Relaxed structures: ZrTiV2Co4Si4

Biaxial strain was applied to ZrTiV2Co4Si4 in the (001) plane. Positive strain is tensile. Indices refer to the conventional cell of the ordered crystal (Pm). The atoms and the rest of the lattice relaxed, so that the only stress is the imposed one.

ZrTiV2Co4Si4 (Pm), relaxed in r2SCAN (our DFT code):
{"group": "Pm", "cell": {"a": 6.109, "b": 3.635, "c": 6.882, "beta": 90.36}, "sites": [["Co", "1a", 0.3868, 0, 0.0661], ["Co", "1a", 0.895, 0, 0.4343], ["Co", "1b", 0.1015, 0.5, 0.94], ["Co", "1b", 0.6089, 0.5, 0.56], ["Si", "1a", 0.0196, 0, 0.1272], ["Si", "1a", 0.5285, 0, 0.3811], ["Si", "1b", 0.4592, 0.5, 0.8849], ["Si", "1b", 0.9941, 0.5, 0.6105], ["Ti", "1b", 0.2385, 0.5, 0.313], ["V", "1a", 0.273, 0, 0.6799], ["V", "1b", 0.7285, 0.5, 0.188], ["Zr", "1a", 0.7666, 0, 0.8151]]}

ZrTiV2Co4Si4 (Pm), -2% biaxial strain in the (001) plane, relaxed in PBE (VASP):
{"group": "Pm", "cell": {"a": 6.013, "b": 3.586, "c": 7.06, "beta": 90.36}, "sites": [["Co", "1a", 0.3897, 0, 0.0672], ["Co", "1a", 0.9007, 0, 0.4354], ["Co", "1b", 0.0969, 0.5, 0.9401], ["Co", "1b", 0.6062, 0.5, 0.5608], ["Si", "1a", 0.0159, 0, 0.1298], ["Si", "1a", 0.5286, 0, 0.3787], ["Si", "1b", 0.4597, 0.5, 0.8827], ["Si", "1b", 0.9963, 0.5, 0.6129], ["Ti", "1b", 0.2321, 0.5, 0.3155], ["V", "1a", 0.2786, 0, 0.6763], ["V", "1b", 0.7228, 0.5, 0.1836], ["Zr", "1a", 0.7726, 0, 0.8171]]}

ZrTiV2Co4Si4 (Pm), -2% biaxial strain in the (001) plane, relaxed in r2SCAN (our DFT code):
{"group": "Pm", "cell": {"a": 5.988, "b": 3.562, "c": 6.994, "beta": 90.37}, "sites": [["Co", "1a", 0.3888, 0, 0.0675], ["Co", "1a", 0.899, 0, 0.4343], ["Co", "1b", 0.0983, 0.5, 0.9395], ["Co", "1b", 0.6072, 0.5, 0.561], ["Si", "1a", 0.0168, 0, 0.129], ["Si", "1a", 0.5292, 0, 0.3796], ["Si", "1b", 0.4586, 0.5, 0.8836], ["Si", "1b", 0.9956, 0.5, 0.6117], ["Ti", "1b", 0.2338, 0.5, 0.3149], ["V", "1a", 0.2775, 0, 0.6772], ["V", "1b", 0.7239, 0.5, 0.1851], ["Zr", "1a", 0.7711, 0, 0.8165]]}

ZrTiV2Co4Si4 (Pm), -1% biaxial strain in the (001) plane, relaxed in PBE (VASP):
{"group": "Pm", "cell": {"a": 6.074, "b": 3.623, "c": 7.0, "beta": 90.36}, "sites": [["Co", "1a", 0.3886, 0, 0.0662], ["Co", "1a", 0.8988, 0, 0.4356], ["Co", "1b", 0.0983, 0.5, 0.9404], ["Co", "1b", 0.607, 0.5, 0.5602], ["Si", "1a", 0.0172, 0, 0.129], ["Si", "1a", 0.5284, 0, 0.3793], ["Si", "1b", 0.4598, 0.5, 0.8832], ["Si", "1b", 0.9955, 0.5, 0.6124], ["Ti", "1b", 0.2344, 0.5, 0.3145], ["V", "1a", 0.2763, 0, 0.6777], ["V", "1b", 0.7252, 0.5, 0.1851], ["Zr", "1a", 0.7703, 0, 0.8163]]}

ZrTiV2Co4Si4 (Pm), -1% biaxial strain in the (001) plane, relaxed in r2SCAN (our DFT code):
{"group": "Pm", "cell": {"a": 6.049, "b": 3.599, "c": 6.936, "beta": 90.37}, "sites": [["Co", "1a", 0.3878, 0, 0.0668], ["Co", "1a", 0.897, 0, 0.4344], ["Co", "1b", 0.0999, 0.5, 0.9398], ["Co", "1b", 0.608, 0.5, 0.5604], ["Si", "1a", 0.0182, 0, 0.1282], ["Si", "1a", 0.5289, 0, 0.3803], ["Si", "1b", 0.4589, 0.5, 0.8842], ["Si", "1b", 0.9949, 0.5, 0.6112], ["Ti", "1b", 0.2362, 0.5, 0.314], ["V", "1a", 0.2752, 0, 0.6786], ["V", "1b", 0.7262, 0.5, 0.1865], ["Zr", "1a", 0.7688, 0, 0.8158]]}

ZrTiV2Co4Si4 (Pm), +1% biaxial strain in the (001) plane, relaxed in PBE (VASP):
{"group": "Pm", "cell": {"a": 6.197, "b": 3.696, "c": 6.89, "beta": 90.35}, "sites": [["Co", "1a", 0.3865, 0, 0.0648], ["Co", "1a", 0.8949, 0, 0.4355], ["Co", "1b", 0.1014, 0.5, 0.941], ["Co", "1b", 0.6089, 0.5, 0.5591], ["Si", "1a", 0.0199, 0, 0.127], ["Si", "1a", 0.5277, 0, 0.381], ["Si", "1b", 0.4604, 0.5, 0.8846], ["Si", "1b", 0.994, 0.5, 0.6111], ["Ti", "1b", 0.2391, 0.5, 0.3125], ["V", "1a", 0.2717, 0, 0.6805], ["V", "1b", 0.7298, 0.5, 0.188], ["Zr", "1a", 0.7657, 0, 0.8149]]}

ZrTiV2Co4Si4 (Pm), +1% biaxial strain in the (001) plane, relaxed in r2SCAN (our DFT code):
{"group": "Pm", "cell": {"a": 6.171, "b": 3.671, "c": 6.83, "beta": 90.36}, "sites": [["Co", "1a", 0.3857, 0, 0.0656], ["Co", "1a", 0.8929, 0, 0.4339], ["Co", "1b", 0.1031, 0.5, 0.9401], ["Co", "1b", 0.6098, 0.5, 0.5596], ["Si", "1a", 0.021, 0, 0.1261], ["Si", "1a", 0.5279, 0, 0.382], ["Si", "1b", 0.4595, 0.5, 0.8856], ["Si", "1b", 0.9933, 0.5, 0.6098], ["Ti", "1b", 0.2408, 0.5, 0.3122], ["V", "1a", 0.2708, 0, 0.6811], ["V", "1b", 0.7308, 0.5, 0.1895], ["Zr", "1a", 0.7644, 0, 0.8145]]}

ZrTiV2Co4Si4 (Pm), +2% biaxial strain in the (001) plane, relaxed in PBE (VASP):
{"group": "Pm", "cell": {"a": 6.258, "b": 3.733, "c": 6.838, "beta": 90.35}, "sites": [["Co", "1a", 0.3854, 0, 0.0642], ["Co", "1a", 0.8927, 0, 0.4351], ["Co", "1b", 0.103, 0.5, 0.9411], ["Co", "1b", 0.61, 0.5, 0.5588], ["Si", "1a", 0.0214, 0, 0.1259], ["Si", "1a", 0.5272, 0, 0.382], ["Si", "1b", 0.4606, 0.5, 0.8854], ["Si", "1b", 0.9932, 0.5, 0.6102], ["Ti", "1b", 0.2415, 0.5, 0.3117], ["V", "1a", 0.2694, 0, 0.6816], ["V", "1b", 0.7322, 0.5, 0.1896], ["Zr", "1a", 0.7634, 0, 0.8144]]}

ZrTiV2Co4Si4 (Pm), +2% biaxial strain in the (001) plane, relaxed in r2SCAN (our DFT code):
{"group": "Pm", "cell": {"a": 6.232, "b": 3.708, "c": 6.78, "beta": 90.36}, "sites": [["Co", "1a", 0.3846, 0, 0.0651], ["Co", "1a", 0.8905, 0, 0.4333], ["Co", "1b", 0.1048, 0.5, 0.9402], ["Co", "1b", 0.6109, 0.5, 0.5594], ["Si", "1a", 0.0225, 0, 0.1248], ["Si", "1a", 0.5273, 0, 0.383], ["Si", "1b", 0.46, 0.5, 0.8865], ["Si", "1b", 0.9924, 0.5, 0.6089], ["Ti", "1b", 0.2432, 0.5, 0.3115], ["V", "1a", 0.2685, 0, 0.6823], ["V", "1b", 0.7332, 0.5, 0.1911], ["Zr", "1a", 0.7622, 0, 0.8139]]}

ZrTiV2Co4Si4 (Pm), +2% biaxial strain in the (001) plane, other dimensions held, relaxed in PBE (VASP):
{"group": "Pm", "cell": {"a": 6.258, "b": 3.733, "c": 6.944, "beta": 90.36}, "sites": [["Co", "1a", 0.3858, 0, 0.0649], ["Co", "1a", 0.8941, 0, 0.4352], ["Co", "1b", 0.1022, 0.5, 0.9409], ["Co", "1b", 0.6096, 0.5, 0.5589], ["Si", "1a", 0.02, 0, 0.1264], ["Si", "1a", 0.5278, 0, 0.3816], ["Si", "1b", 0.4603, 0.5, 0.8853], ["Si", "1b", 0.9936, 0.5, 0.6106], ["Ti", "1b", 0.2395, 0.5, 0.3118], ["V", "1a", 0.2712, 0, 0.6813], ["V", "1b", 0.7304, 0.5, 0.1891], ["Zr", "1a", 0.7653, 0, 0.8141]]}

ZrTiV2Co4Si4 (Pm), +2% biaxial strain in the (001) plane, other dimensions held, relaxed in r2SCAN (our DFT code):
{"group": "Pm", "cell": {"a": 6.232, "b": 3.708, "c": 6.883, "beta": 90.37}, "sites": [["Co", "1a", 0.385, 0, 0.0657], ["Co", "1a", 0.8919, 0, 0.4334], ["Co", "1b", 0.104, 0.5, 0.94], ["Co", "1b", 0.6106, 0.5, 0.5594], ["Si", "1a", 0.0211, 0, 0.1253], ["Si", "1a", 0.5279, 0, 0.3827], ["Si", "1b", 0.4596, 0.5, 0.8865], ["Si", "1b", 0.993, 0.5, 0.6092], ["Ti", "1b", 0.2413, 0.5, 0.3114], ["V", "1a", 0.2703, 0, 0.682], ["V", "1b", 0.7314, 0.5, 0.1908], ["Zr", "1a", 0.7639, 0, 0.8136]]}
